Relaxed structures: TiNbCo4Al2

In TiNbCo4Al2, every Co atom was replaced by Cu, Ru or Rh. Each began in the structure of TiNbCo4Al2, and the atoms and the lattice relaxed within its symmetry.

TiNbRh4Al2 (Pmm2), held on the lattice of TiNbCo4Al2, relaxed in PBEsol (VASP):
{"group": "Pmm2", "cell": {"a": 3.649, "b": 3.843, "c": 7.154}, "sites": [["Al", "1b", 0, 0.5, 0.2633], ["Al", "1d", 0.5, 0.5, 0.9948], ["Nb", "1a", 0, 0, 0.9976], ["Rh", "1b", 0, 0.5, 0.7566], ["Rh", "1c", 0.5, 0, 0.237], ["Rh", "1c", 0.5, 0, 0.7416], ["Rh", "1d", 0.5, 0.5, 0.4977], ["Ti", "1a", 0, 0, 0.5113]]}
